Relaxed structures: AlB5N6

In AlB5N6, every Al atom was replaced by Sc, In or Sb. Each began in the structure of AlB5N6, and the atoms and the lattice relaxed within its symmetry.

AlB5N6 (R32), unstable to distortion according to a learned potential, relaxed in PBE+D3(BJ) (GPAW):
{"group": "R32", "cell": {"a": 4.529, "c": 19.092}, "sites": [["Al", "3a", 0, 0, 0], ["B", "6c", 0, 0, 0.3333], ["B", "9e", 0, 0.3331, 0.5], ["N", "9d", 0, 0.3827, 0], ["N", "9e", 0, 0.6663, 0.5]]}

ScB5N6 (R32), unstable to distortion according to a learned potential, relaxed in PBE+D3(BJ) (GPAW):
{"group": "R32", "cell": {"a": 4.62, "c": 18.319}, "sites": [["B", "6c", 0, 0, 0.3333], ["B", "9e", 0, 0.3328, 0.5], ["N", "9d", 0, 0.4209, 0], ["N", "9e", 0, 0.6655, 0.5], ["Sc", "3a", 0, 0, 0]]}

InB5N6 (R32), unstable to distortion according to a learned potential, relaxed in PBE+D3(BJ) (GPAW):
{"group": "R32", "cell": {"a": 4.648, "c": 19.187}, "sites": [["B", "6c", 0, 0, 0.3333], ["B", "9e", 0, 0.3331, 0.5], ["In", "3a", 0, 0, 0], ["N", "9d", 0, 0.4167, 0], ["N", "9e", 0, 0.6661, 0.5]]}

SbB5N6 (R32), unstable to distortion according to a learned potential, relaxed in PBE+D3(BJ) (GPAW):
{"group": "R32", "cell": {"a": 4.682, "c": 19.569}, "sites": [["B", "6c", 0, 0, 0.3334], ["B", "9e", 0, 0.3333, 0.5], ["N", "9d", 0, 0.4399, 0], ["N", "9e", 0, 0.6668, 0.5], ["Sb", "3a", 0, 0, 0]]}

SbB5N6 (R32), held on the lattice of AlB5N6, relaxed in PBE+D3(BJ) (GPAW):
{"group": "R32", "cell": {"a": 4.529, "c": 19.092}, "sites": [["B", "6c", 0, 0, 0.3336], ["B", "9e", 0, 0.3334, 0.5], ["N", "9d", 0, 0.4355, 0], ["N", "9e", 0, 0.6671, 0.5], ["Sb", "3a", 0, 0, 0]]}
